Relaxed structures: RbFe2Te3

In RbFe2Te3, one Fe atom in 8 was replaced by Mn, Co or Rh. All runs used one cell of 24 atoms, in which the atoms and the lattice relaxed.

RbFe2Te3 (C2221), spin-polarized, relaxed in r2SCAN:
{"group": "C222_1", "cell": {"a": 10.307, "b": 12.682, "c": 6.068}, "sites": [["Fe", "4a", 0.1428, 0.5, 0], ["Fe", "4a", 0.1429, 0.5, 0.5], ["Rb", "4b", 0, 0.1608, 0.25], ["Te", "4b", 0, 0.3773, 0.75], ["Te", "8c", 0.2212, 0.117, 0.7499]]}

RbFe2Te3 (started in C2221), spin-polarized, relaxed in PBEsol:
{"group": "Cmcm", "cell": {"a": 10.116, "b": 12.151, "c": 5.606}, "sites": [["Fe", "8e", 0.1342, 0.5, 0], ["Rb", "4c", 0, 0.1579, 0.25], ["Te", "4c", 0, 0.3699, 0.75], ["Te", "8g", 0.2252, 0.1195, 0.75]]}

Mn substituting for Fe in RbFe2Te3 (C2221), 1 in 8, spin-polarized, relaxed in r2SCAN:
24
Lattice="-5.1724 6.4161 -6.0982 5.1724 -6.3576 -6.0346 -5.1724 -6.4161 6.0982" pbc="T T T"
Te -2.311 -1.476 -7.599
Te 0.008 -4.803 -7.477
Fe -3.647 0.026 -6.06
Te -2.957 -4.865 -4.598
Te -5.165 -1.525 -4.624
Rb -5.127 4.386 -4.588
Te 2.862 -4.853 -4.502
Rb -0.046 -2.081 -4.542
Te -2.265 1.492 -4.535
Mn -1.519 -6.372 -3.001
Fe 1.459 -6.372 -3.001
Fe -6.582 0.015 -3.033
Fe -3.712 0.015 -3.033
Te -8.009 -1.508 -1.575
Rb -0.046 -10.664 -1.461
Rb -5.127 -4.357 -1.478
Te -2.265 -1.462 -1.532
Te -2.957 -7.879 -1.405
Te 0.02 -4.803 -1.403
Fe -1.524 -6.374 0.04
Fe -6.696 -0.012 -0.008
Fe -3.647 0.004 -0.007
Te -5.153 -1.584 1.434
Te -2.837 -4.879 1.607

Mn substituting for Fe in RbFe2Te3 (C2221), 1 in 8, spin-polarized, relaxed in PBEsol:
24
Lattice="-5.0566 6.1077 -5.6465 5.0566 -6.106 -5.6444 -5.0566 -6.1077 5.6465" pbc="T T T"
Te 0 -4.522 -7.056
Te -2.291 -1.458 -7.072
Fe 1.365 -6.092 -5.646
Fe -3.691 -0.013 -5.644
Te -2.832 -4.648 -4.291
Te 2.766 -4.647 -4.218
Rb -0.038 -1.963 -4.225
Te -5.056 -1.583 -4.234
Te -2.248 1.419 -4.245
Rb -5.006 4.201 -4.233
Mn -1.389 -6.106 -2.822
Fe 1.342 -6.106 -2.822
Fe -6.392 0 -2.823
Fe -3.689 0 -2.823
Rb -0.038 -10.25 -1.418
Te -2.832 -7.565 -1.352
Te 0.009 -4.499 -1.379
Rb -5.006 -4.2 -1.412
Te -7.816 -1.463 -1.443
Te -2.248 -1.418 -1.4
Fe -1.362 -6.103 0.019
Fe -6.419 -0.004 -0.018
Te -2.759 -4.644 1.444
Te -5.048 -1.608 1.38

Co substituting for Fe in RbFe2Te3 (C2221), 1 in 8, spin-polarized, relaxed in r2SCAN:
24
Lattice="-5.148 6.356 -6.0583 5.148 -6.3438 -6.0497 -5.148 -6.356 6.0583" pbc="T T T"
Te -2.267 -1.482 -7.568
Te -0.007 -4.783 -7.5
Fe -1.531 -6.334 -6.046
Fe -3.644 0.003 -6.049
Rb 0.014 -2.056 -4.559
Te -5.155 -1.555 -4.604
Rb -5.149 4.316 -4.558
Te -2.855 -4.874 -4.472
Te 2.881 -4.856 -4.535
Te -2.288 1.493 -4.521
Co -1.394 -6.347 -3.023
Fe 1.466 -6.347 -3.023
Fe -6.585 0.003 -3.027
Fe -3.721 0.003 -3.027
Te -2.855 -7.82 -1.573
Rb 0.014 -10.638 -1.486
Te -0.015 -4.802 -1.459
Rb -5.149 -4.31 -1.496
Te -8.031 -1.477 -1.537
Te -2.288 -1.487 -1.533
Fe -1.531 -6.359 0.001
Fe -3.644 0.003 -0.005
Te -2.883 -4.873 1.541
Te -5.163 -1.548 1.464

Co substituting for Fe in RbFe2Te3 (C2221), 1 in 8, spin-polarized, relaxed in PBEsol (doubtful: it relaxed to a cell whose proportions differ from the given one's by over 8%):
24
Lattice="-5.1136 5.9996 -5.538 5.1136 -6.0251 -5.569 -5.1136 -5.9996 5.538" pbc="T T T"
Te 0 -4.451 -6.938
Te -2.335 -1.478 -6.915
Fe -3.749 0.022 -5.552
Fe -1.364 -6.01 -5.523
Te 2.779 -4.56 -4.208
Rb 0.02 -1.885 -4.181
Te -5.114 -1.587 -4.185
Rb -5.155 4.124 -4.153
Te -2.804 -4.627 -4.105
Te -2.328 1.464 -4.141
Co -1.287 -6.019 -2.792
Fe 1.38 -6.019 -2.792
Fe -6.477 -0.006 -2.777
Fe -3.761 -0.006 -2.777
Te -2.804 -7.411 -1.48
Rb 0.02 -10.153 -1.404
Te 0.011 -4.441 -1.423
Rb -5.155 -4.137 -1.401
Te -2.328 -1.477 -1.413
Te -7.904 -1.435 -1.353
Fe -1.364 -6.027 -0.062
Fe -3.749 -0.035 -0.001
Te -2.79 -4.577 1.337
Te -5.103 -1.571 1.408

Rh substituting for Fe in RbFe2Te3 (C2221), 1 in 8, spin-polarized, relaxed in r2SCAN:
24
Lattice="-5.1886 6.2751 -5.9849 5.1886 -6.322 -6.0444 -5.1886 -6.2751 5.9849" pbc="T T T"
Te 0.006 -4.767 -7.511
Te -2.332 -1.537 -7.522
Fe -1.487 -6.303 -6.034
Fe -3.692 0.018 -6.028
Te 0.02 -7.866 -4.554
Te -3.01 -4.979 -4.542
Te 2.857 -4.808 -4.537
Rb -0.075 -2.113 -4.504
Te -5.183 -1.578 -4.548
Te -2.281 1.481 -4.51
Rb -5.155 4.282 -4.492
Rh -1.402 -6.31 -3.037
Fe 1.469 -6.31 -3.037
Fe -6.619 -0.012 -3.007
Fe -3.696 -0.012 -3.007
Rb -0.075 -10.507 -1.57
Te -3.01 -7.642 -1.532
Te 0.02 -4.754 -1.521
Rb -5.155 -4.306 -1.523
Te -8.002 -1.517 -1.532
Te -2.281 -1.504 -1.505
Fe -1.487 -6.317 -0.04
Fe -3.692 -0.042 0.013
Te -2.813 -4.782 1.502

Rh substituting for Fe in RbFe2Te3 (C2221), 1 in 8, spin-polarized, relaxed in PBEsol:
24
Lattice="-5.1132 5.9823 -5.5574 5.1132 -6.04 -5.6263 -5.1132 -5.9823 5.5574" pbc="T T T"
Te 0.03 -4.473 -7.019
Te -2.374 -1.546 -7.002
Fe 1.388 -6.047 -5.618
Fe -3.726 -0.022 -5.6
Te -2.902 -4.63 -4.361
Te 2.739 -4.523 -4.216
Rb -0.115 -1.956 -4.17
Te -5.083 -1.596 -4.199
Te -2.275 1.412 -4.221
Rb -5.045 4.144 -4.141
Rh -1.403 -6.026 -2.83
Fe 1.357 -6.026 -2.83
Fe -6.443 -0.014 -2.796
Fe -3.707 -0.014 -2.796
Rb -0.115 -10.095 -1.491
Rb -5.045 -4.173 -1.451
Te 0.034 -4.449 -1.401
Te -7.854 -1.487 -1.409
Te -2.275 -1.44 -1.371
Te -2.902 -7.421 -1.3
Fe -1.353 -6.007 -0.027
Fe -6.466 -0.004 -0.007
Te -2.741 -4.524 1.374
Te -5.079 -1.562 1.366
